Relaxed structures from a DFT study of Co on Si's site in Si (Fd-3m)

They can include metastable forms and reference structures, such as a clean host or a free molecule. Learned potentials proposed many of the starting structures, and made any amorphous part.

A periodic cell (CoSi53, charge -1), relaxed in r2SCAN:
54
Lattice="8.1665 -8.1665 0 8.1665 0 8.1665 0 -8.1665 8.1665" pbc="T T T"
Si 7.643 -6.3 1.853
Si 1.872 -0.517 1.853
Si 4.766 -3.4 2.021
Si 8.859 -10.162 3.331
Si 6.168 -7.473 3.333
Si 3.411 -4.755 3.399
Si 7.485 -8.848 4.727
Si 4.788 -6.129 4.731
Si 10.209 -6.125 4.73
Si 2.035 -3.382 4.735
Si 7.494 -3.413 4.744
Si 4.748 -0.673 4.741
Si 6.139 -10.195 6.121
Si 11.566 -10.206 6.113
Si 8.845 -7.487 6.105
Si 6.128 -4.766 6.113
Si 8.899 -12.931 6.172
Si 3.411 -7.431 6.168
Si 7.5 -11.56 7.478
Si 4.776 -8.835 7.477
Si 10.204 -8.844 7.475
Si 7.49 -6.127 7.476
Si 12.917 -6.13 7.481
Si 4.763 -3.404 7.462
Si 10.202 -3.413 7.482
Si 2.101 -6.08 7.649
Si 7.44 -0.712 7.699
Co 8.854 -15.643 8.582
Si 6.163 -12.967 8.819
Si 3.368 -10.168 8.82
Si 11.632 -12.868 8.873
Si 14.222 -10.276 8.88
Si 8.853 -10.2 8.859
Si 6.134 -7.48 8.859
Si 11.56 -7.493 8.859
Si 8.841 -4.77 8.86
Si 10.222 -11.55 10.224
Si 12.907 -8.863 10.228
Si 7.495 -8.838 10.223
Si 4.784 -6.111 10.223
Si 10.201 -6.131 10.222
Si 7.469 -3.425 10.227
Si 11.524 -15.663 11.5
Si 8.837 -12.978 11.5
Si 14.309 -12.953 11.626
Si 6.119 -10.213 11.568
Si 11.545 -10.191 11.626
Si 8.848 -7.485 11.615
Si 12.931 -11.568 12.947
Si 10.197 -8.828 13.007
Si 7.502 -6.139 13.006
Si 11.556 -12.942 14.285
Si 14.295 -15.693 14.351
Si 8.808 -10.195 14.355

A periodic cell (CoSi53, charge -1, atomic moments summing to 1.4 μB), relaxed in r2SCAN:
54
Lattice="8.1665 -8.1665 0 8.1665 0 8.1665 0 -8.1665 8.1665" pbc="T T T"
Si 7.593 -6.236 2.03
Si 4.763 -3.403 2.024
Si 1.938 -0.566 2.031
Si 8.846 -10.19 3.399
Si 6.138 -7.487 3.402
Si 3.405 -4.761 3.4
Si 7.479 -8.853 4.775
Si 4.764 -6.127 4.756
Si 10.219 -6.114 4.777
Si 2.039 -3.403 4.757
Si 7.487 -3.403 4.756
Si 4.763 -0.68 4.756
Si 8.87 -12.947 6.129
Si 6.119 -10.214 6.138
Si 11.576 -10.216 6.122
Si 3.388 -7.462 6.126
Si 8.848 -7.484 6.132
Si 6.117 -4.757 6.122
Si 7.499 -11.582 7.476
Si 10.214 -8.852 7.483
Si 4.753 -8.834 7.474
Si 1.98 -6.194 7.542
Si 7.481 -6.118 7.483
Si 12.943 -6.135 7.475
Si 4.764 -3.403 7.496
Si 10.198 -3.387 7.477
Si 7.542 -0.615 7.534
Co 8.843 -15.657 8.831
Si 6.174 -12.979 8.84
Si 11.55 -12.951 8.803
Si 3.356 -10.157 8.84
Si 14.311 -10.187 8.804
Si 11.578 -7.489 8.85
Si 8.843 -4.754 8.85
Si 8.851 -10.216 8.85
Si 6.118 -7.481 8.85
Si 10.22 -11.586 10.195
Si 12.95 -8.854 10.197
Si 7.487 -8.847 10.2
Si 4.749 -6.112 10.196
Si 10.209 -6.123 10.199
Si 7.479 -3.38 10.196
Si 11.559 -15.644 11.568
Si 8.854 -12.945 11.565
Si 14.294 -12.926 11.558
Si 6.121 -10.212 11.564
Si 11.571 -10.206 11.558
Si 8.848 -7.485 11.569
Si 12.932 -11.566 12.92
Si 10.213 -8.847 12.927
Si 7.485 -6.119 12.927
Si 14.303 -15.67 14.287
Si 11.579 -12.919 14.305
Si 8.829 -10.192 14.29

A periodic cell (CoSi53, charge -3), relaxed in r2SCAN:
54
Lattice="8.1665 -8.1665 0 8.1665 0 8.1665 0 -8.1665 8.1665" pbc="T T T"
Si 7.727 -6.376 1.964
Si 4.762 -3.405 1.985
Si 1.805 -0.425 1.966
Si 8.874 -10.142 3.38
Si 6.183 -7.463 3.385
Si 3.417 -4.749 3.403
Si 4.775 -6.135 4.739
Si 2.03 -3.391 4.739
Si 7.494 -3.414 4.736
Si 4.753 -0.674 4.736
Si 7.477 -8.857 4.775
Si 10.223 -6.109 4.779
Si 8.913 -12.951 6.134
Si 11.583 -10.224 6.119
Si 8.849 -7.484 6.139
Si 3.387 -7.421 6.13
Si 6.109 -4.75 6.12
Si 6.122 -10.214 6.158
Si 7.504 -11.606 7.479
Si 10.22 -8.858 7.487
Si 4.732 -8.829 7.476
Si 7.476 -6.111 7.487
Si 12.961 -6.141 7.475
Si 4.765 -3.401 7.513
Si 10.191 -3.365 7.479
Si 1.998 -6.181 7.574
Si 7.531 -0.62 7.571
Co 8.849 -15.652 8.678
Si 11.558 -12.946 8.808
Si 14.308 -10.186 8.806
Si 6.221 -13.031 8.872
Si 8.853 -10.227 8.857
Si 3.306 -10.108 8.872
Si 6.109 -7.48 8.856
Si 11.587 -7.492 8.857
Si 8.841 -4.742 8.858
Si 10.217 -11.603 10.215
Si 7.483 -8.851 10.205
Si 12.964 -8.854 10.216
Si 4.736 -6.114 10.217
Si 10.212 -6.12 10.205
Si 7.481 -3.362 10.214
Si 8.825 -12.992 11.549
Si 11.516 -15.669 11.554
Si 14.304 -12.934 11.573
Si 6.108 -10.225 11.564
Si 11.56 -10.2 11.573
Si 8.847 -7.485 11.579
Si 12.934 -11.566 12.932
Si 10.205 -8.844 12.956
Si 7.489 -6.127 12.956
Si 14.301 -15.715 14.293
Si 11.578 -12.917 14.324
Si 8.781 -10.191 14.297

A periodic cell (CoSi53, charge -2, atomic moments summing to 0.7 μB), relaxed in r2SCAN:
54
Lattice="8.1665 -8.1665 0 8.1665 0 8.1665 0 -8.1665 8.1665" pbc="T T T"
Si 7.694 -6.345 1.926
Si 1.838 -0.47 1.923
Si 4.767 -3.406 1.999
Si 8.871 -10.158 3.361
Si 6.177 -7.472 3.366
Si 3.421 -4.755 3.4
Si 4.787 -6.137 4.736
Si 2.039 -3.388 4.735
Si 7.5 -3.421 4.739
Si 4.752 -0.678 4.737
Si 7.484 -8.858 4.758
Si 10.223 -6.119 4.762
Si 8.91 -12.938 6.145
Si 6.134 -10.211 6.145
Si 11.581 -10.221 6.118
Si 8.852 -7.489 6.126
Si 3.408 -7.435 6.142
Si 6.122 -4.76 6.116
Si 7.506 -11.591 7.481
Si 10.218 -8.856 7.483
Si 4.757 -8.836 7.479
Si 7.486 -6.122 7.482
Si 12.949 -6.142 7.478
Si 4.77 -3.406 7.494
Si 10.198 -3.39 7.48
Si 2.062 -6.126 7.586
Si 7.489 -0.673 7.61
Co 8.86 -15.647 8.632
Si 11.596 -12.913 8.838
Si 14.275 -10.229 8.838
Si 3.333 -10.136 8.849
Si 6.202 -13.01 8.851
Si 8.857 -10.219 8.857
Si 6.127 -7.485 8.859
Si 11.579 -7.494 8.858
Si 8.847 -4.762 8.859
Si 10.223 -11.581 10.22
Si 7.494 -8.851 10.215
Si 12.941 -8.86 10.22
Si 4.763 -6.117 10.219
Si 10.212 -6.13 10.216
Si 7.481 -3.395 10.218
Si 11.526 -15.67 11.532
Si 8.836 -12.988 11.53
Si 14.311 -12.945 11.595
Si 6.117 -10.226 11.565
Si 11.562 -10.202 11.597
Si 8.851 -7.489 11.598
Si 12.938 -11.573 12.943
Si 10.207 -8.844 12.976
Si 7.497 -6.134 12.979
Si 14.299 -15.711 14.313
Si 11.573 -12.933 14.312
Si 8.798 -10.202 14.317

A periodic cell (CoSi53, charge -2, atomic moments summing to 2 μB), relaxed in r2SCAN:
54
Lattice="8.1665 -8.1665 0 8.1665 0 8.1665 0 -8.1665 8.1665" pbc="T T T"
Si 7.54 -6.176 1.97
Si 4.764 -3.403 2.039
Si 1.995 -0.626 1.974
Si 8.881 -10.192 3.382
Si 6.142 -7.451 3.382
Si 3.403 -4.763 3.419
Si 7.49 -8.843 4.73
Si 10.208 -6.124 4.733
Si 4.757 -6.142 4.77
Si 2.025 -3.409 4.771
Si 7.5 -3.397 4.77
Si 4.769 -0.666 4.769
Si 6.132 -10.2 6.111
Si 11.576 -10.216 6.127
Si 8.848 -7.484 6.113
Si 6.116 -4.758 6.127
Si 8.875 -12.956 6.152
Si 3.377 -7.457 6.152
Si 7.484 -11.577 7.469
Si 4.754 -8.849 7.469
Si 10.209 -8.845 7.479
Si 7.487 -6.123 7.479
Si 12.942 -6.119 7.469
Si 4.762 -3.404 7.505
Si 10.213 -3.392 7.47
Si 1.946 -6.222 7.573
Si 7.574 -0.587 7.563
Si 11.538 -12.96 8.803
Si 8.844 -10.214 8.846
Si 14.321 -10.178 8.8
Si 6.117 -7.488 8.845
Si 11.579 -7.482 8.845
Si 8.851 -4.755 8.845
Co 8.844 -15.659 8.893
Si 6.133 -12.936 8.861
Si 3.397 -10.201 8.861
Si 10.211 -11.587 10.195
Si 7.486 -8.845 10.206
Si 12.955 -8.845 10.194
Si 4.745 -6.122 10.195
Si 10.21 -6.124 10.205
Si 7.487 -3.379 10.194
Si 8.819 -12.943 11.549
Si 11.557 -15.68 11.551
Si 14.297 -12.931 11.551
Si 6.125 -10.208 11.583
Si 11.569 -10.201 11.551
Si 8.848 -7.485 11.582
Si 12.933 -11.566 12.91
Si 10.216 -8.851 12.938
Si 7.481 -6.116 12.937
Si 14.314 -15.676 14.313
Si 11.567 -12.932 14.278
Si 8.823 -10.184 14.314

A periodic cell (CoSi53, atomic moments summing to 0.8 μB), relaxed in r2SCAN:
54
Lattice="8.1665 -8.1665 0 8.1665 0 8.1665 0 -8.1665 8.1665" pbc="T T T"
Si 7.547 -6.191 1.965
Si 1.98 -0.614 1.965
Si 4.773 -3.393 2.059
Si 8.848 -10.187 3.381
Si 6.142 -7.482 3.383
Si 3.41 -4.755 3.415
Si 7.494 -8.837 4.755
Si 4.778 -6.115 4.767
Si 10.214 -6.119 4.755
Si 2.051 -3.389 4.768
Si 7.494 -3.394 4.774
Si 4.769 -0.672 4.773
Si 6.139 -10.195 6.124
Si 11.576 -10.199 6.133
Si 8.854 -7.478 6.125
Si 6.134 -4.756 6.133
Si 8.872 -12.932 6.164
Si 3.405 -7.457 6.162
Si 7.504 -11.548 7.485
Si 4.786 -8.828 7.483
Si 10.214 -8.837 7.488
Si 7.496 -6.119 7.488
Si 12.922 -6.121 7.487
Si 4.773 -3.393 7.485
Si 10.211 -3.409 7.488
Si 2.043 -6.132 7.604
Si 7.507 -0.651 7.635
Co 8.861 -15.637 8.811
Si 6.141 -12.929 8.817
Si 3.405 -10.19 8.817
Si 11.597 -12.903 8.851
Si 8.859 -10.194 8.863
Si 14.275 -10.222 8.862
Si 6.14 -7.474 8.863
Si 11.57 -7.482 8.863
Si 8.851 -4.762 8.863
Si 10.229 -11.553 10.212
Si 7.501 -8.833 10.222
Si 12.926 -8.849 10.217
Si 4.781 -6.104 10.212
Si 10.212 -6.12 10.222
Si 7.483 -3.405 10.216
Si 11.564 -15.636 11.544
Si 8.864 -12.939 11.542
Si 14.307 -12.932 11.598
Si 6.136 -10.196 11.583
Si 11.567 -10.193 11.599
Si 8.856 -7.476 11.599
Si 12.939 -11.56 12.938
Si 10.214 -8.828 12.969
Si 7.503 -6.12 12.97
Si 14.314 -15.651 14.338
Si 11.571 -12.927 14.287
Si 8.852 -10.181 14.34

A periodic cell (CoSi127, atomic moments summing to 0.8 μB), relaxed in r2SCAN:
128
Lattice="10.8887 -10.8887 0 10.8887 0 10.8887 0 -10.8887 10.8887" pbc="T T T"
Si 10.275 -8.935 1.956
Si 7.499 -6.137 2.039
Si 4.752 -3.389 2.039
Si 1.959 -0.606 1.954
Si 11.559 -12.906 3.365
Si 8.866 -10.217 3.368
Si 6.127 -7.486 3.399
Si 3.403 -4.761 3.399
Si 7.496 -8.851 4.744
Si 10.212 -6.138 4.74
Si 2.038 -3.391 4.743
Si 4.752 -0.676 4.741
Si 10.205 -11.571 4.755
Si 12.932 -8.847 4.754
Si 4.764 -6.125 4.762
Si 7.489 -3.4 4.761
Si 11.57 -15.65 6.121
Si 8.848 -12.93 6.122
Si 14.291 -12.929 6.108
Si 6.128 -10.207 6.121
Si 11.568 -10.209 6.115
Si 3.404 -7.485 6.13
Si 8.848 -7.487 6.108
Si 6.127 -4.762 6.117
Si 10.21 -14.291 7.481
Si 7.488 -11.568 7.481
Si 12.932 -11.57 7.473
Si 4.762 -8.846 7.492
Si 10.207 -8.845 7.473
Si 15.651 -8.848 7.481
Si 2.043 -6.13 7.494
Si 7.488 -6.125 7.476
Si 12.93 -6.126 7.482
Si 4.764 -3.401 7.476
Si 10.209 -3.392 7.499
Si 7.494 -0.68 7.497
Si 8.849 -15.651 8.845
Si 14.295 -15.65 8.844
Si 6.129 -12.929 8.844
Si 11.571 -12.927 8.841
Si 17.013 -12.932 8.844
Si 8.851 -10.206 8.841
Si 14.288 -10.21 8.841
Si 6.128 -7.483 8.844
Si 11.567 -7.489 8.841
Si 8.845 -4.764 8.845
Si 11.585 -18.393 8.883
Si 3.39 -10.192 8.879
Si 10.216 -17.008 10.204
Si 7.492 -14.286 10.207
Si 12.932 -14.288 10.202
Si 4.772 -11.561 10.202
Si 10.21 -11.568 10.203
Si 15.65 -11.57 10.202
Si 18.365 -8.852 10.204
Si 7.49 -8.845 10.202
Si 12.93 -8.847 10.203
Si 4.781 -6.108 10.202
Si 10.207 -6.126 10.202
Si 15.648 -6.129 10.208
Si 7.472 -3.416 10.204
Si 12.926 -3.41 10.205
Si 2.043 -8.854 10.313
Si 10.212 -0.669 10.334
Co 11.573 -21.091 11.498
Si 8.873 -18.402 11.543
Si 3.377 -12.903 11.543
Si 14.323 -18.345 11.564
Si 6.126 -15.652 11.555
Si 17.014 -15.652 11.568
Si 11.575 -15.649 11.57
Si 19.705 -12.96 11.573
Si 8.851 -12.927 11.572
Si 14.29 -12.928 11.569
Si 6.129 -10.203 11.57
Si 11.569 -10.208 11.568
Si 17.009 -10.214 11.571
Si 8.85 -7.487 11.569
Si 14.288 -7.489 11.573
Si 11.563 -4.768 11.571
Si 12.943 -17.008 12.925
Si 10.212 -14.29 12.928
Si 15.651 -14.291 12.928
Si 7.488 -11.566 12.929
Si 12.929 -11.568 12.931
Si 18.364 -11.581 12.931
Si 4.772 -8.834 12.926
Si 10.21 -8.848 12.931
Si 15.652 -8.849 12.93
Si 7.487 -6.126 12.928
Si 12.929 -6.124 12.93
Si 10.197 -3.411 12.93
Si 14.265 -21.086 14.248
Si 11.581 -18.406 14.246
Si 17.022 -18.374 14.298
Si 8.849 -15.653 14.286
Si 19.734 -15.661 14.299
Si 14.291 -15.646 14.298
Si 6.124 -12.929 14.286
Si 11.568 -12.928 14.295
Si 17.003 -12.933 14.299
Si 8.851 -10.209 14.295
Si 14.29 -10.207 14.295
Si 11.57 -7.487 14.295
Si 15.653 -17.013 15.652
Si 12.93 -14.284 15.658
Si 18.373 -14.293 15.652
Si 10.211 -11.567 15.66
Si 15.646 -11.568 15.66
Si 7.494 -8.848 15.659
Si 12.93 -8.847 15.658
Si 10.209 -6.131 15.66
Si 17.011 -21.096 17.01
Si 14.29 -18.376 17.01
Si 19.744 -18.383 17.03
Si 11.57 -15.654 17.011
Si 17.013 -15.653 17.016
Si 8.848 -12.929 17.02
Si 14.283 -12.922 17.03
Si 11.571 -10.207 17.026
Si 18.376 -17.015 18.376
Si 15.651 -14.289 18.376
Si 12.925 -11.557 18.402
Si 10.219 -8.854 18.402
Si 17.009 -18.375 19.733
Si 14.291 -15.656 19.733
Si 19.757 -21.104 19.776
Si 11.564 -12.903 19.78

A periodic cell (CoSi127, charge -1), relaxed in r2SCAN:
128
Lattice="10.8887 -10.8887 0 10.8887 0 10.8887 0 -10.8887 10.8887" pbc="T T T"
Si 10.373 -9.028 1.872
Si 1.865 -0.506 1.867
Si 7.512 -6.15 2.028
Si 4.738 -3.375 2.027
Si 11.569 -12.874 3.329
Si 8.895 -10.209 3.333
Si 6.134 -7.487 3.396
Si 3.4 -4.752 3.396
Si 10.201 -11.575 4.742
Si 7.514 -8.863 4.726
Si 12.934 -8.842 4.74
Si 10.228 -6.153 4.724
Si 2.023 -3.372 4.723
Si 4.735 -0.66 4.724
Si 4.766 -6.121 4.754
Si 7.485 -3.403 4.755
Si 11.577 -15.64 6.117
Si 8.851 -12.927 6.123
Si 14.282 -12.919 6.095
Si 6.137 -10.2 6.117
Si 11.568 -10.208 6.1
Si 3.41 -7.479 6.128
Si 8.857 -7.494 6.096
Si 6.125 -4.762 6.118
Si 10.209 -14.292 7.486
Si 7.487 -11.569 7.485
Si 12.926 -11.565 7.472
Si 10.212 -8.85 7.472
Si 4.767 -8.845 7.491
Si 15.651 -8.846 7.485
Si 2.043 -6.125 7.493
Si 7.499 -6.132 7.463
Si 12.93 -6.124 7.485
Si 4.754 -3.39 7.464
Si 10.21 -3.396 7.498
Si 7.49 -0.679 7.495
Si 14.297 -15.64 8.838
Si 11.572 -12.927 8.842
Si 17.004 -12.933 8.839
Si 8.851 -10.205 8.842
Si 14.288 -10.21 8.842
Si 6.139 -7.479 8.838
Si 11.566 -7.488 8.843
Si 8.844 -4.771 8.84
Si 11.615 -18.393 8.903
Si 8.856 -15.655 8.858
Si 6.125 -12.922 8.857
Si 3.391 -10.164 8.899
Si 10.22 -17.023 10.214
Si 7.489 -14.29 10.213
Si 12.931 -14.289 10.208
Si 4.759 -11.559 10.212
Si 10.21 -11.568 10.208
Si 15.65 -11.568 10.208
Si 18.379 -8.855 10.213
Si 7.49 -8.846 10.208
Si 12.929 -8.847 10.208
Si 4.804 -6.086 10.193
Si 10.209 -6.126 10.209
Si 15.65 -6.125 10.213
Si 7.451 -3.437 10.194
Si 12.921 -3.394 10.214
Si 2.108 -8.793 10.375
Si 10.155 -0.726 10.4
Co 11.572 -21.087 11.304
Si 8.903 -18.432 11.569
Si 14.377 -18.291 11.58
Si 6.125 -15.651 11.572
Si 11.577 -15.654 11.575
Si 17.015 -15.65 11.58
Si 19.652 -13.01 11.586
Si 3.347 -12.871 11.568
Si 8.85 -12.927 11.576
Si 14.29 -12.929 11.573
Si 6.126 -10.2 11.574
Si 11.569 -10.207 11.574
Si 17.013 -10.215 11.575
Si 8.849 -7.485 11.573
Si 14.288 -7.487 11.575
Si 11.562 -4.761 11.575
Si 12.946 -17.006 12.94
Si 10.214 -14.291 12.935
Si 15.647 -14.29 12.942
Si 7.488 -11.563 12.935
Si 12.93 -11.569 12.939
Si 18.358 -11.587 12.945
Si 15.651 -8.851 12.935
Si 4.776 -8.83 12.941
Si 10.209 -8.846 12.939
Si 7.488 -6.127 12.941
Si 12.925 -6.124 12.935
Si 10.191 -3.415 12.944
Si 14.236 -21.096 14.217
Si 11.566 -18.432 14.216
Si 17.027 -18.376 14.313
Si 8.85 -15.662 14.285
Si 19.737 -15.667 14.314
Si 14.287 -15.641 14.312
Si 6.116 -12.926 14.285
Si 11.569 -12.927 14.305
Si 16.996 -12.93 14.315
Si 8.85 -10.207 14.305
Si 14.288 -10.207 14.305
Si 11.57 -7.488 14.305
Si 15.655 -17.01 15.663
Si 12.931 -14.279 15.679
Si 18.371 -14.294 15.663
Si 10.212 -11.565 15.672
Si 15.638 -11.569 15.68
Si 7.499 -8.846 15.679
Si 12.928 -8.849 15.672
Si 10.208 -6.138 15.679
Si 17.003 -21.103 17.008
Si 14.287 -18.378 17.009
Si 11.561 -15.661 17.008
Si 17.013 -15.652 17.03
Si 8.843 -12.934 17.019
Si 11.57 -10.207 17.047
Si 19.755 -18.394 17.061
Si 14.271 -12.911 17.061
Si 18.378 -17.016 18.391
Si 15.65 -14.288 18.391
Si 12.914 -11.55 18.444
Si 10.226 -8.864 18.444
Si 17.013 -18.381 19.745
Si 14.283 -15.65 19.745
Si 19.756 -21.137 19.797
Si 11.527 -12.903 19.8

A periodic cell (CoSi127, charge +1), relaxed in r2SCAN:
128
Lattice="10.8887 -10.8887 0 10.8887 0 10.8887 0 -10.8887 10.8887" pbc="T T T"
Si 10.266 -8.905 1.988
Si 7.494 -6.133 2.046
Si 4.758 -3.397 2.046
Si 1.987 -0.625 1.989
Si 11.552 -12.915 3.388
Si 8.862 -10.225 3.388
Si 6.126 -7.488 3.401
Si 3.401 -4.764 3.401
Si 10.208 -11.569 4.771
Si 7.492 -8.843 4.757
Si 12.931 -8.846 4.771
Si 4.766 -6.124 4.766
Si 10.204 -6.131 4.757
Si 2.047 -3.398 4.758
Si 7.485 -3.405 4.767
Si 4.759 -0.687 4.758
Si 11.562 -15.653 6.125
Si 8.843 -12.934 6.127
Si 14.289 -12.929 6.125
Si 6.125 -10.214 6.125
Si 11.569 -10.208 6.128
Si 3.401 -7.489 6.125
Si 8.849 -7.488 6.124
Si 6.125 -4.764 6.128
Si 10.209 -14.291 7.488
Si 7.487 -11.569 7.488
Si 12.931 -11.569 7.488
Si 4.757 -8.843 7.493
Si 10.208 -8.847 7.487
Si 15.652 -8.848 7.488
Si 2.046 -6.133 7.493
Si 7.486 -6.125 7.487
Si 12.93 -6.125 7.488
Si 4.765 -3.404 7.487
Si 10.205 -3.396 7.493
Si 7.494 -0.686 7.493
Si 8.843 -15.651 8.844
Si 14.288 -15.653 8.85
Si 6.126 -12.934 8.844
Si 11.569 -12.929 8.847
Si 17.014 -12.928 8.85
Si 8.848 -10.208 8.847
Si 14.291 -10.208 8.847
Si 6.124 -7.489 8.849
Si 11.569 -7.487 8.847
Si 8.85 -4.763 8.849
Si 11.552 -18.39 8.863
Si 3.388 -10.224 8.862
Si 10.208 -17.008 10.21
Si 7.487 -14.29 10.21
Si 12.93 -14.289 10.208
Si 4.77 -11.569 10.209
Si 10.209 -11.569 10.208
Si 15.651 -11.569 10.208
Si 7.489 -8.848 10.208
Si 12.93 -8.847 10.208
Si 18.368 -8.846 10.209
Si 4.758 -6.131 10.203
Si 10.209 -6.127 10.208
Si 15.652 -6.126 10.209
Si 7.492 -3.397 10.203
Si 12.931 -3.409 10.209
Si 1.987 -8.903 10.265
Si 10.264 -0.626 10.265
Co 11.572 -21.099 11.567
Si 8.864 -18.392 11.554
Si 14.277 -18.389 11.587
Si 6.125 -15.653 11.563
Si 17.013 -15.653 11.578
Si 11.569 -15.649 11.569
Si 3.387 -12.914 11.554
Si 8.848 -12.929 11.569
Si 14.29 -12.928 11.568
Si 19.75 -12.916 11.588
Si 6.129 -10.208 11.568
Si 11.57 -10.208 11.568
Si 17.01 -10.208 11.569
Si 8.849 -7.488 11.568
Si 14.291 -7.487 11.568
Si 11.57 -4.768 11.568
Si 12.93 -17.007 12.931
Si 10.208 -14.29 12.93
Si 15.65 -14.289 12.929
Si 7.488 -11.57 12.93
Si 12.93 -11.569 12.93
Si 18.368 -11.569 12.931
Si 4.771 -8.848 12.931
Si 10.209 -8.848 12.929
Si 15.651 -8.847 12.93
Si 7.489 -6.128 12.929
Si 12.931 -6.127 12.93
Si 10.209 -3.41 12.93
Si 14.277 -21.079 14.277
Si 11.585 -18.39 14.276
Si 17.017 -18.373 14.294
Si 8.849 -15.653 14.289
Si 19.734 -15.656 14.294
Si 14.293 -15.649 14.294
Si 6.125 -12.929 14.289
Si 11.569 -12.929 14.29
Si 17.01 -12.932 14.294
Si 8.849 -10.209 14.29
Si 14.29 -10.207 14.289
Si 11.57 -7.488 14.289
Si 15.653 -17.014 15.65
Si 18.375 -14.291 15.65
Si 12.928 -14.289 15.652
Si 10.209 -11.569 15.651
Si 15.65 -11.567 15.652
Si 7.489 -8.849 15.651
Si 12.931 -8.848 15.65
Si 10.211 -6.128 15.651
Si 17.014 -21.09 17.014
Si 14.295 -18.37 17.016
Si 19.734 -18.373 17.011
Si 11.575 -15.652 17.013
Si 17.014 -15.652 17.011
Si 8.85 -12.928 17.014
Si 14.293 -12.932 17.011
Si 11.57 -10.208 17.01
Si 18.375 -17.014 18.372
Si 15.653 -14.291 18.373
Si 12.93 -11.569 18.37
Si 10.209 -8.848 18.369
Si 17.012 -18.37 19.732
Si 14.295 -15.653 19.732
Si 19.751 -21.08 19.752
Si 11.585 -12.915 19.751

A periodic cell (CoSi127, charge -2, atomic moments summing to 0.8 μB), relaxed in r2SCAN:
128
Lattice="10.8887 -10.8887 0 10.8887 0 10.8887 0 -10.8887 10.8887" pbc="T T T"
Si 10.399 -9.057 1.913
Si 1.846 -0.483 1.943
Si 7.523 -6.163 2.01
Si 4.728 -3.366 2.016
Si 11.583 -12.883 3.362
Si 8.899 -10.209 3.352
Si 6.144 -7.488 3.389
Si 3.401 -4.747 3.393
Si 7.514 -8.868 4.729
Si 10.232 -6.156 4.728
Si 4.77 -6.122 4.742
Si 2.023 -3.379 4.735
Si 7.486 -3.409 4.744
Si 4.742 -0.662 4.737
Si 10.2 -11.583 4.759
Si 12.944 -8.841 4.757
Si 11.578 -15.639 6.109
Si 8.846 -12.931 6.134
Si 14.286 -12.924 6.102
Si 6.136 -10.199 6.111
Si 11.569 -10.208 6.109
Si 3.411 -7.477 6.115
Si 8.856 -7.494 6.099
Si 6.125 -4.763 6.112
Si 10.207 -14.301 7.489
Si 7.477 -11.57 7.49
Si 12.928 -11.567 7.477
Si 4.766 -8.848 7.478
Si 10.211 -8.85 7.478
Si 15.66 -8.845 7.488
Si 2.039 -6.117 7.469
Si 7.497 -6.131 7.463
Si 12.931 -6.114 7.489
Si 4.757 -3.395 7.468
Si 10.213 -3.396 7.486
Si 7.479 -0.677 7.471
Si 14.295 -15.65 8.832
Si 11.572 -12.933 8.844
Si 17.011 -12.933 8.832
Si 8.845 -10.205 8.844
Si 14.293 -10.211 8.843
Si 6.132 -7.48 8.831
Si 11.566 -7.483 8.844
Si 8.844 -4.766 8.832
Si 11.622 -18.384 8.858
Si 8.857 -15.667 8.862
Si 6.11 -12.919 8.864
Si 3.383 -10.158 8.872
Si 10.224 -17.047 10.207
Si 7.482 -14.295 10.208
Si 12.931 -14.299 10.207
Si 4.731 -11.555 10.213
Si 10.206 -11.572 10.206
Si 15.658 -11.571 10.207
Si 18.401 -8.862 10.206
Si 7.481 -8.845 10.207
Si 12.933 -8.845 10.206
Si 4.788 -6.102 10.197
Si 10.208 -6.118 10.207
Si 15.654 -6.118 10.208
Si 7.466 -3.423 10.197
Si 12.915 -3.366 10.214
Si 2.055 -8.813 10.298
Si 10.175 -0.669 10.321
Co 11.589 -21.098 11.356
Si 14.335 -18.337 11.545
Si 19.697 -12.968 11.548
Si 8.931 -18.463 11.586
Si 6.124 -15.651 11.579
Si 11.576 -15.67 11.567
Si 17.014 -15.65 11.565
Si 8.845 -12.933 11.571
Si 14.294 -12.934 11.566
Si 3.318 -12.842 11.597
Si 6.11 -10.2 11.569
Si 11.569 -10.207 11.567
Si 17.028 -10.215 11.569
Si 8.844 -7.481 11.567
Si 14.293 -7.482 11.572
Si 11.561 -4.746 11.57
Si 12.944 -17.03 12.931
Si 10.213 -14.302 12.926
Si 15.652 -14.295 12.937
Si 7.478 -11.565 12.926
Si 12.932 -11.572 12.93
Si 18.382 -11.586 12.935
Si 15.66 -8.852 12.926
Si 4.751 -8.837 12.936
Si 10.206 -8.844 12.931
Si 7.484 -6.122 12.935
Si 12.926 -6.115 12.926
Si 10.197 -3.387 12.937
Si 14.247 -21.112 14.25
Si 11.565 -18.438 14.234
Si 17.015 -18.379 14.295
Si 8.851 -15.673 14.279
Si 14.286 -15.654 14.296
Si 19.74 -15.653 14.295
Si 6.111 -12.928 14.282
Si 11.568 -12.933 14.292
Si 17.008 -12.928 14.298
Si 8.845 -10.209 14.292
Si 14.293 -10.207 14.292
Si 11.57 -7.482 14.293
Si 15.655 -17.012 15.659
Si 12.932 -14.288 15.663
Si 18.373 -14.294 15.659
Si 10.21 -11.569 15.657
Si 15.647 -11.571 15.665
Si 7.49 -8.845 15.663
Si 12.929 -8.848 15.657
Si 10.206 -6.128 15.664
Si 17.001 -21.105 16.999
Si 14.291 -18.373 17.021
Si 19.752 -18.391 17.037
Si 11.558 -15.66 17.002
Si 17.013 -15.652 17.024
Si 8.84 -12.937 17.006
Si 14.273 -12.914 17.039
Si 11.568 -10.207 17.027
Si 18.38 -17.019 18.383
Si 15.648 -14.286 18.384
Si 12.916 -11.554 18.419
Si 10.22 -8.859 18.418
Si 19.743 -21.146 19.75
Si 17.024 -18.382 19.75
Si 14.279 -15.634 19.752
Si 11.518 -12.895 19.774
